Relaxed structures: W2P3

In W2P3, every W atom was replaced by Nb, Mo or Ta. Each began in the structure of W2P3, and the atoms and the lattice relaxed within its symmetry.

W2P3 (C2/m), relaxed in PBEsol:
{"group": "C2/m", "cell": {"a": 12.6, "b": 3.168, "c": 9.177, "beta": 124.34}, "sites": [["P", "4i", 0.0876, 0, 0.8158], ["P", "4i", 0.0985, 0.5, 0.1231], ["P", "4i", 0.1205, 0.5, 0.5417], ["W", "4i", 0.1464, 0, 0.3626], ["W", "4i", 0.2499, 0.5, 0.8676]]}

W2P3 (C2/m), relaxed in HSE06:
{"group": "C2/m", "cell": {"a": 12.614, "b": 3.199, "c": 9.18, "beta": 124.58}, "sites": [["P", "4i", 0.0887, 0, 0.8173], ["P", "4i", 0.0987, 0.5, 0.1229], ["P", "4i", 0.121, 0.5, 0.54], ["W", "4i", 0.1477, 0, 0.3654], ["W", "4i", 0.25, 0, 0.1318]]}

Nb2P3 (C2/m), relaxed in PBEsol:
{"group": "C2/m", "cell": {"a": 13.285, "b": 3.209, "c": 9.656, "beta": 124.81}, "sites": [["Nb", "4i", 0.1388, 0, 0.3533], ["Nb", "4i", 0.243, 0, 0.1286], ["P", "4i", 0.0931, 0.5, 0.1197], ["P", "4i", 0.0939, 0, 0.8079], ["P", "4i", 0.1402, 0.5, 0.5513]]}

Nb2P3 (C2/m), relaxed in HSE06:
{"group": "C2/m", "cell": {"a": 13.429, "b": 3.234, "c": 9.717, "beta": 125.45}, "sites": [["Nb", "4i", 0.1381, 0, 0.3511], ["Nb", "4i", 0.2439, 0, 0.1322], ["P", "4i", 0.0936, 0.5, 0.118], ["P", "4i", 0.0964, 0, 0.8129], ["P", "4i", 0.1417, 0.5, 0.5476]]}

Mo2P3 (C2/m), relaxed in PBEsol:
{"group": "C2/m", "cell": {"a": 12.54, "b": 3.137, "c": 9.158, "beta": 124.1}, "sites": [["Mo", "4i", 0.1454, 0, 0.361], ["Mo", "4i", 0.25, 0, 0.1319], ["P", "4i", 0.0874, 0, 0.8152], ["P", "4i", 0.0978, 0.5, 0.1228], ["P", "4i", 0.119, 0.5, 0.5415]]}

Mo2P3 (C2/m), relaxed in HSE06:
{"group": "C2/m", "cell": {"a": 12.787, "b": 3.117, "c": 9.259, "beta": 124.76}, "sites": [["Mo", "4i", 0.1446, 0, 0.3586], ["Mo", "4i", 0.2496, 0.5, 0.8681], ["P", "4i", 0.0894, 0, 0.8194], ["P", "4i", 0.0982, 0.5, 0.1205], ["P", "4i", 0.1301, 0.5, 0.5438]]}

Ta2P3 (C2/m), relaxed in PBEsol:
{"group": "C2/m", "cell": {"a": 13.183, "b": 3.234, "c": 9.599, "beta": 124.81}, "sites": [["P", "4i", 0.0937, 0, 0.8103], ["P", "4i", 0.0943, 0.5, 0.121], ["P", "4i", 0.1368, 0.5, 0.5482], ["Ta", "4i", 0.1399, 0, 0.354], ["Ta", "4i", 0.2441, 0, 0.1304]]}

Ta2P3 (C2/m), relaxed in HSE06:
{"group": "C2/m", "cell": {"a": 13.142, "b": 3.364, "c": 9.515, "beta": 124.47}, "sites": [["P", "4i", 0.0937, 0.5, 0.1213], ["P", "4i", 0.1002, 0, 0.8145], ["P", "4i", 0.1396, 0.5, 0.5456], ["Ta", "4i", 0.1369, 0, 0.3511], ["Ta", "4i", 0.242, 0, 0.1344]]}

Ta2P3 (C2/m), held on the lattice of W2P3, relaxed in r2SCAN:
{"group": "C2/m", "cell": {"a": 12.719, "b": 3.218, "c": 9.255, "beta": 124.78}, "sites": [["P", "4i", 0.0906, 0, 0.8065], ["P", "4i", 0.0938, 0.5, 0.1219], ["P", "4i", 0.1184, 0.5, 0.5391], ["Ta", "4i", 0.1436, 0, 0.3578], ["Ta", "4i", 0.2443, 0, 0.1307]]}

Ta2P3 (C2/m), held on the lattice of W2P3, relaxed in PBEsol:
{"group": "C2/m", "cell": {"a": 12.6, "b": 3.168, "c": 9.176, "beta": 124.33}, "sites": [["P", "4i", 0.087, 0, 0.8031], ["P", "4i", 0.0933, 0.5, 0.1225], ["P", "4i", 0.112, 0.5, 0.5399], ["Ta", "4i", 0.1459, 0, 0.3605], ["Ta", "4i", 0.2442, 0, 0.1288]]}

Ta2P3 (C2/m), held on the lattice of W2P3, relaxed in HSE06:
{"group": "C2/m", "cell": {"a": 12.617, "b": 3.199, "c": 9.182, "beta": 124.59}, "sites": [["P", "4i", 0.0886, 0, 0.8071], ["P", "4i", 0.0935, 0.5, 0.1222], ["P", "4i", 0.1095, 0.5, 0.5352], ["Ta", "4i", 0.145, 0, 0.3599], ["Ta", "4i", 0.2447, 0, 0.1311]]}
